Relaxed structures: CrMn3Ni2

Hydrostatic pressure was applied to CrMn3Ni2. The atoms and the lattice relaxed at each pressure.

CrMn3Ni2 (Amm2), at 4 GPa, relaxed in r2SCAN (VASP):
{"group": "Amm2", "cell": {"a": 4.008, "b": 2.405, "c": 12.922}, "sites": [["Cr", "2a", 0, 0, 0.0004], ["Mn", "2a", 0, 0, 0.3328], ["Mn", "2a", 0, 0, 0.6656], ["Mn", "2b", 0.5, 0, 0.5636], ["Ni", "2b", 0.5, 0, 0.2253], ["Ni", "2b", 0.5, 0, 0.8922]]}

CrMn3Ni2 (Amm2), at 4 GPa, relaxed in PBEsol (VASP):
{"group": "Amm2", "cell": {"a": 3.983, "b": 2.41, "c": 12.847}, "sites": [["Cr", "2a", 0, 0, 0.0011], ["Mn", "2a", 0, 0, 0.3333], ["Mn", "2a", 0, 0, 0.6667], ["Mn", "2b", 0.5, 0, 0.5625], ["Ni", "2b", 0.5, 0, 0.2246], ["Ni", "2b", 0.5, 0, 0.8917]]}

CrMn3Ni2 (Amm2), at 8 GPa, relaxed in r2SCAN (VASP):
{"group": "Amm2", "cell": {"a": 3.991, "b": 2.395, "c": 12.863}, "sites": [["Cr", "2a", 0, 0, 0.0004], ["Mn", "2a", 0, 0, 0.3328], ["Mn", "2a", 0, 0, 0.6657], ["Mn", "2b", 0.5, 0, 0.5635], ["Ni", "2b", 0.5, 0, 0.2254], ["Ni", "2b", 0.5, 0, 0.8921]]}

CrMn3Ni2 (Amm2), at 8 GPa, relaxed in PBEsol (VASP):
{"group": "Amm2", "cell": {"a": 3.966, "b": 2.4, "c": 12.789}, "sites": [["Cr", "2a", 0, 0, 0.001], ["Mn", "2a", 0, 0, 0.3333], ["Mn", "2a", 0, 0, 0.6668], ["Mn", "2b", 0.5, 0, 0.5624], ["Ni", "2b", 0.5, 0, 0.2246], ["Ni", "2b", 0.5, 0, 0.8917]]}

CrMn3Ni2 (Amm2), at 12 GPa, relaxed in r2SCAN (VASP):
{"group": "Amm2", "cell": {"a": 3.974, "b": 2.386, "c": 12.808}, "sites": [["Cr", "2a", 0, 0, 0.9997], ["Mn", "2a", 0, 0, 0.3341], ["Mn", "2a", 0, 0, 0.6672], ["Mn", "2b", 0.5, 0, 0.4366], ["Ni", "2b", 0.5, 0, 0.1079], ["Ni", "2b", 0.5, 0, 0.7746]]}

CrMn3Ni2 (Amm2), at 12 GPa, relaxed in PBEsol (VASP):
{"group": "Amm2", "cell": {"a": 3.95, "b": 2.391, "c": 12.735}, "sites": [["Cr", "2a", 0, 0, 0.001], ["Mn", "2a", 0, 0, 0.3333], ["Mn", "2a", 0, 0, 0.6669], ["Mn", "2b", 0.5, 0, 0.5623], ["Ni", "2b", 0.5, 0, 0.2247], ["Ni", "2b", 0.5, 0, 0.8917]]}
